Relaxed structures: In3Ga3AlSb7

One point defect at a time was put into In3Ga3AlSb7: In-on-Ga antisite (site 2 of 3); In interstitial. The perfect cell has 42 atoms. Its lattice was held, and the atoms relaxed.

In3Ga3AlSb7 (Cm), relaxed in r2SCAN+D3(BJ):
{"group": "Cm", "cell": {"a": 7.701, "b": 4.446, "c": 25.592, "beta": 95.76}, "sites": [["Al", "2a", 0.0017, 0, 0.0048], ["Ga", "2a", 0.0724, 0.5, 0.7171], ["Ga", "2a", 0.2141, 0.5, 0.1422], ["Ga", "2a", 0.4261, 0, 0.2784], ["In", "2a", 0.1409, 0, 0.4229], ["In", "2a", 0.2873, 0, 0.8617], ["In", "2a", 0.3581, 0.5, 0.5742], ["Sb", "2a", 0.0365, 0, 0.1095], ["Sb", "2a", 0.107, 0.5, 0.8208], ["Sb", "2a", 0.1777, 0, 0.5331], ["Sb", "2a", 0.2487, 0.5, 0.2461], ["Sb", "2a", 0.3242, 0, 0.9724], ["Sb", "2a", 0.3949, 0.5, 0.6848], ["Sb", "2a", 0.4606, 0, 0.3821]]}

A neutral In-on-Ga antisite (site 2 of 3) in In3Ga3AlSb7 (Cm), 42-atom cell, relaxed in r2SCAN:
42
Lattice="6.7051 -3.8712 0.0001 -6.7053 -3.8714 0 -0.0002 2.581 -25.6016" pbc="T T T"
Sb -2.235 -3.871 -24.865
Sb 2.234 -3.872 -24.885
Sb 0 -0.001 -24.885
In 2.233 -3.872 -22.055
In 0.001 -0.001 -22.055
In -2.236 -3.869 -22.039
Sb -4.473 -2.579 -21.012
Sb 0.002 -2.579 -21.012
Sb 4.47 -2.584 -21.021
Ga -4.472 -2.58 -18.364
Ga 0.001 -2.58 -18.364
Ga 4.47 -2.583 -18.376
Sb -0.005 -5.163 -17.546
Sb -2.235 -1.288 -17.546
Sb 2.24 -1.292 -17.546
In -0.01 -5.167 -14.722
In -2.235 -1.281 -14.722
In 2.244 -1.295 -14.722
Sb -2.235 -3.857 -13.679
Sb 2.223 -3.878 -13.681
Sb 0.012 -0.007 -13.681
In 2.207 -3.887 -10.867
In -2.235 -3.838 -10.866
In 0.028 -0.016 -10.867
Sb 4.47 -2.58 -9.94
Sb -4.471 -2.58 -9.779
Sb 0 -2.58 -9.779
Ga -4.47 -2.581 -7.121
Ga 0 -2.58 -7.121
In 4.47 -2.58 -7.144
Sb 0.095 -5.106 -6.251
Sb -2.235 -1.4 -6.252
Sb 2.14 -1.235 -6.251
Ga 0.017 -5.152 -3.6
Ga -2.235 -1.31 -3.601
Ga 2.218 -1.28 -3.6
Sb -2.235 -3.884 -2.772
Sb 2.246 -3.865 -2.772
Sb -0.012 0.006 -2.772
Al -2.235 -3.878 -0.1
Al 2.242 -3.868 -0.1
Al -0.006 0.003 -0.1

A neutral In-on-Ga antisite (site 2 of 3) in In3Ga3AlSb7 (Cm), 42-atom cell, relaxed in PBEsol:
42
Lattice="6.6796 -3.8565 0.0003 -6.6796 -3.8564 -0.0002 -0.0009 2.5715 -25.4506" pbc="T T T"
Sb -2.228 -3.856 -24.716
Sb 2.225 -3.857 -24.739
Sb 0 0 -24.739
In -2.228 -3.854 -21.907
In 2.223 -3.858 -21.926
In 0.001 -0.002 -21.926
Sb -4.458 -2.569 -20.887
Sb 0.002 -2.569 -20.887
Sb 4.452 -2.575 -20.898
Ga 4.452 -2.574 -18.263
Ga -4.456 -2.57 -18.249
Ga 0.001 -2.57 -18.249
Sb -0.006 -5.144 -17.446
Sb -2.227 -1.283 -17.446
Sb 2.231 -1.287 -17.446
In -0.012 -5.148 -14.639
In -2.227 -1.274 -14.639
In 2.238 -1.292 -14.639
Sb 2.213 -3.865 -13.603
Sb -2.227 -3.841 -13.6
Sb 0.013 -0.008 -13.603
In 2.198 -3.871 -10.806
In -2.226 -3.822 -10.804
In 0.028 -0.015 -10.806
Sb 4.453 -2.57 -9.883
Sb -4.453 -2.569 -9.724
Sb 0.001 -2.569 -9.724
Ga -4.453 -2.57 -7.077
Ga 0 -2.57 -7.077
In 4.453 -2.57 -7.099
Sb 0.094 -5.087 -6.214
Sb -2.226 -1.393 -6.215
Sb 2.133 -1.23 -6.214
Ga 0.016 -5.132 -3.573
Ga -2.227 -1.304 -3.573
Ga 2.21 -1.276 -3.573
Sb -2.227 -3.868 -2.758
Sb 2.238 -3.85 -2.758
Sb -0.012 0.007 -2.758
Al -2.227 -3.864 -0.096
Al 2.233 -3.853 -0.096
Al -0.007 0.003 -0.097

A neutral In-on-Ga antisite (site 2 of 3) in In3Ga3AlSb7 (Cm), 42-atom cell, relaxed in r2SCAN+D3(BJ):
42
Lattice="6.6692 -3.8504 0 -6.6692 -3.8504 0 0 2.567 -25.4633" pbc="T T T"
Sb 2.223 -3.851 -24.753
Sb 0 -0.001 -24.753
Sb -2.223 -3.85 -24.731
In 2.222 -3.852 -21.939
In -2.223 -3.849 -21.922
In 0.002 -0.001 -21.939
Sb -4.449 -2.566 -20.899
Sb 0.003 -2.566 -20.899
Sb 4.446 -2.571 -20.906
Ga -4.448 -2.566 -18.264
Ga 0.002 -2.566 -18.264
Ga 4.446 -2.569 -18.275
Sb -0.004 -5.135 -17.453
Sb -2.223 -1.281 -17.453
Sb 2.227 -1.285 -17.453
In -0.008 -5.138 -14.643
In -2.223 -1.276 -14.643
In 2.231 -1.288 -14.643
Sb 2.212 -3.857 -13.606
Sb -2.223 -3.839 -13.605
Sb 0.011 -0.007 -13.606
In 2.194 -3.867 -10.808
In -2.223 -3.816 -10.807
In 0.029 -0.016 -10.808
Sb 4.446 -2.566 -9.886
Sb -4.446 -2.566 -9.723
Sb 0 -2.566 -9.723
Ga -4.446 -2.566 -7.08
Ga 0 -2.566 -7.08
In 4.446 -2.566 -7.104
Sb 0.095 -5.078 -6.218
Sb -2.223 -1.393 -6.218
Sb 2.128 -1.228 -6.218
Ga 0.017 -5.124 -3.58
Ga -2.223 -1.303 -3.581
Ga 2.206 -1.274 -3.58
Sb -2.223 -3.864 -2.757
Sb 2.235 -3.844 -2.757
Sb -0.012 0.006 -2.757
Al -2.223 -3.858 -0.099
Al 2.23 -3.847 -0.099
Al -0.007 0.003 -0.099

A neutral In interstitial in In3Ga3AlSb7 (Cm), 42-atom cell, relaxed in r2SCAN:
43
Lattice="6.7051 -3.8712 0.0001 -6.7053 -3.8714 0 -0.0002 2.581 -25.6016" pbc="T T T"
Sb 0.042 0.01 -25.078
Sb -2.177 -3.865 -24.957
Sb 2.283 -3.851 -24.962
In 0.008 0.001 -22.291
In -2.181 -3.861 -22.135
In 2.273 -3.821 -22.141
Sb -4.441 -2.561 -21.14
Sb 0.034 -2.565 -21.008
Sb 4.505 -2.563 -21.009
Ga 0.042 0.006 -19.323
Ga 0.059 -2.609 -18.279
In -4.294 -2.468 -18.281
Ga 4.474 -2.499 -18.286
Sb -0.024 -5.105 -17.391
Sb 2.273 -1.338 -17.395
Sb -2.026 -1.16 -17.332
In 0.038 -5.115 -14.561
In 2.281 -1.261 -14.564
In -2.161 -1.233 -14.501
Sb -2.194 -3.834 -13.544
Sb 2.277 -3.835 -13.54
Sb 0.077 0.057 -13.519
In -2.188 -3.836 -10.728
In 2.285 -3.837 -10.725
In 0.062 0.042 -10.709
Sb -4.412 -2.541 -9.704
Sb 0.049 -2.546 -9.721
Sb 4.522 -2.546 -9.718
Ga -4.417 -2.551 -7.062
Ga 0.048 -2.555 -7.078
Ga 4.52 -2.553 -7.073
Sb 0.05 -5.134 -6.292
Sb -2.181 -1.263 -6.289
Sb 2.282 -1.265 -6.298
Ga 0.048 -5.133 -3.65
Ga 2.281 -1.269 -3.659
Ga -2.183 -1.268 -3.649
Sb -2.197 -3.853 -2.855
Sb 2.29 -3.848 -2.856
Sb 0.052 0.029 -2.859
Al -2.211 -3.874 -0.207
Al 2.307 -3.866 -0.208
Al -6.652 -3.835 -0.211

A neutral In interstitial in In3Ga3AlSb7 (Cm), 42-atom cell, relaxed in PBEsol:
43
Lattice="6.6796 -3.8565 0.0003 -6.6796 -3.8564 -0.0002 -0.0009 2.5715 -25.4506" pbc="T T T"
Sb 0.041 0.007 -24.954
Sb -2.169 -3.852 -24.797
Sb 2.272 -3.839 -24.801
In 0.004 0.003 -22.181
In -2.176 -3.848 -21.989
In 2.257 -3.807 -21.994
Sb -4.435 -2.556 -21.005
Sb 4.494 -2.561 -20.882
Sb 0.029 -2.54 -20.88
Ga 0.063 0.026 -19.211
Ga 0.058 -2.622 -18.173
Ga 4.439 -2.48 -18.179
In -4.244 -2.438 -18.161
Sb -0.019 -5.112 -17.294
Sb 2.243 -1.317 -17.302
Sb -1.984 -1.138 -17.224
In 0.036 -5.101 -14.481
In 2.265 -1.257 -14.488
In -2.151 -1.229 -14.411
Sb -2.191 -3.824 -13.474
Sb 2.265 -3.822 -13.47
Sb 0.077 0.057 -13.434
In -2.183 -3.823 -10.674
In 2.275 -3.822 -10.671
In 0.063 0.043 -10.641
Sb 0.046 -2.539 -9.672
Sb 4.502 -2.536 -9.664
Sb -4.393 -2.529 -9.648
Ga -4.401 -2.541 -7.015
Ga 0.046 -2.548 -7.038
Ga 4.501 -2.544 -7.028
Sb 0.048 -5.115 -6.256
Sb -2.172 -1.259 -6.254
Sb 2.27 -1.262 -6.265
Ga 0.046 -5.11 -3.624
Ga -2.173 -1.263 -3.622
Ga 2.27 -1.264 -3.634
Sb -2.191 -3.838 -2.84
Sb 2.282 -3.833 -2.842
Sb 0.051 0.032 -2.845
Al -2.209 -3.865 -0.199
Al 2.304 -3.857 -0.2
Al -6.627 -3.816 -0.205

A neutral In interstitial in In3Ga3AlSb7 (Cm), 42-atom cell, relaxed in r2SCAN+D3(BJ):
43
Lattice="6.6692 -3.8504 0 -6.6692 -3.8504 0 0 2.567 -25.4633" pbc="T T T"
Sb 0.042 0.011 -24.95
Sb -2.166 -3.842 -24.823
Sb 2.271 -3.828 -24.827
In 0.004 -0.001 -22.178
In -2.17 -3.844 -22.016
In 2.256 -3.802 -22.022
Sb -4.419 -2.548 -21.026
Sb 0.031 -2.551 -20.892
Sb 4.478 -2.551 -20.893
Ga 0.047 0.012 -19.22
Ga 0.06 -2.599 -18.181
Ga 4.448 -2.486 -18.187
In -4.261 -2.45 -18.18
Sb -0.023 -5.079 -17.3
Sb 2.26 -1.33 -17.304
Sb -2.006 -1.15 -17.234
In 0.037 -5.09 -14.488
In 2.267 -1.256 -14.491
In -2.15 -1.228 -14.421
Sb -2.184 -3.816 -13.472
Sb 2.263 -3.815 -13.468
Sb 0.077 0.056 -13.444
In -2.177 -3.817 -10.672
In 2.273 -3.817 -10.669
In 0.063 0.041 -10.65
Sb 0.049 -2.534 -9.667
Sb 4.498 -2.533 -9.663
Sb -4.387 -2.528 -9.647
Ga -4.393 -2.537 -7.019
Ga 0.048 -2.542 -7.037
Ga 4.496 -2.54 -7.031
Sb 0.049 -5.105 -6.258
Sb -2.168 -1.256 -6.255
Sb 2.27 -1.258 -6.264
Ga 0.047 -5.104 -3.629
Ga -2.17 -1.261 -3.627
Ga 2.268 -1.263 -3.638
Sb -2.185 -3.832 -2.842
Sb 2.278 -3.827 -2.843
Sb 0.052 0.03 -2.845
Al -2.2 -3.852 -0.206
Al -6.616 -3.812 -0.209
Al 2.295 -3.844 -0.207
